Relaxed structures: Ag3CuIn8

In Ag3CuIn8, every In atom was replaced by Al or Au. Each began in the structure of Ag3CuIn8, and the atoms and the lattice relaxed within its symmetry.

Ag3CuIn8 (C222), relaxed in PBE+D3(BJ) (GPAW):
{"group": "C222", "cell": {"a": 5.506, "b": 9.606, "c": 9.649}, "sites": [["Ag", "2a", 0, 0, 0], ["Ag", "2b", 0, 0.5, 0], ["Ag", "2c", 0, 0.5, 0.5], ["Cu", "2d", 0, 0, 0.5], ["In", "4k", 0.25, 0.25, 0.0995], ["In", "4k", 0.25, 0.25, 0.4092], ["In", "8l", 0.2412, 0.0944, 0.7446]]}

Ag3CuIn8 (C222), relaxed in RPBE (SIESTA):
{"group": "C222", "cell": {"a": 5.706, "b": 10.006, "c": 10.061}, "sites": [["Ag", "2a", 0, 0, 0], ["Ag", "2b", 0, 0.5, 0], ["Ag", "2c", 0, 0.5, 0.5], ["Cu", "2d", 0, 0, 0.5], ["In", "4k", 0.25, 0.25, 0.0983], ["In", "4k", 0.25, 0.25, 0.4093], ["In", "8l", 0.2402, 0.0943, 0.7447]]}

Ag3CuAl8 (C222), unstable to distortion according to a learned potential, relaxed in PBE (VASP):
{"group": "C222", "cell": {"a": 5.225, "b": 8.883, "c": 8.875}, "sites": [["Ag", "2a", 0, 0, 0], ["Ag", "2b", 0, 0.5, 0], ["Ag", "2c", 0, 0.5, 0.5], ["Al", "4k", 0.25, 0.25, 0.1085], ["Al", "4k", 0.25, 0.25, 0.4089], ["Al", "8l", 0.2303, 0.0994, 0.7432], ["Cu", "2d", 0, 0, 0.5]]}

Ag3CuAl8 (C222), unstable to distortion according to a learned potential, relaxed in PBE+D3(BJ) (GPAW):
{"group": "C222", "cell": {"a": 5.161, "b": 8.753, "c": 8.757}, "sites": [["Ag", "2a", 0, 0, 0], ["Ag", "2b", 0, 0.5, 0], ["Ag", "2c", 0, 0.5, 0.5], ["Al", "4k", 0.25, 0.25, 0.1084], ["Al", "4k", 0.25, 0.25, 0.4095], ["Al", "8l", 0.2319, 0.0993, 0.7435], ["Cu", "2d", 0, 0, 0.5]]}

Ag3CuAl8 (C222), unstable to distortion according to a learned potential, relaxed in RPBE (SIESTA):
{"group": "C222", "cell": {"a": 5.276, "b": 8.972, "c": 8.957}, "sites": [["Ag", "2a", 0, 0, 0], ["Ag", "2b", 0, 0.5, 0], ["Ag", "2c", 0, 0.5, 0.5], ["Al", "4k", 0.25, 0.25, 0.1122], ["Al", "4k", 0.25, 0.25, 0.4106], ["Al", "8l", 0.2274, 0.1008, 0.7434], ["Cu", "2d", 0, 0, 0.5]]}

Ag3CuAu8 (C222), unstable to distortion according to a learned potential, relaxed in PBE (VASP):
{"group": "C222", "cell": {"a": 5.543, "b": 9.788, "c": 9.001}, "sites": [["Ag", "2a", 0, 0, 0], ["Ag", "2b", 0, 0.5, 0], ["Ag", "2c", 0, 0.5, 0.5], ["Au", "4k", 0.25, 0.25, 0.0281], ["Au", "4k", 0.25, 0.25, 0.4703], ["Au", "8l", 0.0729, 0.1448, 0.7431], ["Cu", "2d", 0, 0, 0.5]]}

Ag3CuAu8 (C222), unstable to distortion according to a learned potential, relaxed in PBE+D3(BJ) (GPAW):
{"group": "C222", "cell": {"a": 5.227, "b": 9.653, "c": 8.524}, "sites": [["Ag", "2a", 0, 0, 0], ["Ag", "2b", 0, 0.5, 0], ["Ag", "2c", 0, 0.5, 0.5], ["Au", "4k", 0.25, 0.25, 0.0862], ["Au", "4k", 0.25, 0.25, 0.4189], ["Au", "8l", 0.1958, 0.1144, 0.7408], ["Cu", "2d", 0, 0, 0.5]]}

Ag3CuAu8 (C222), unstable to distortion according to a learned potential, relaxed in RPBE (SIESTA):
{"group": "C222", "cell": {"a": 5.388, "b": 9.964, "c": 8.705}, "sites": [["Ag", "2a", 0, 0, 0], ["Ag", "2b", 0, 0.5, 0], ["Ag", "2c", 0, 0.5, 0.5], ["Au", "4k", 0.25, 0.25, 0.0807], ["Au", "4k", 0.25, 0.25, 0.4208], ["Au", "8l", 0.183, 0.1181, 0.7402], ["Cu", "2d", 0, 0, 0.5]]}
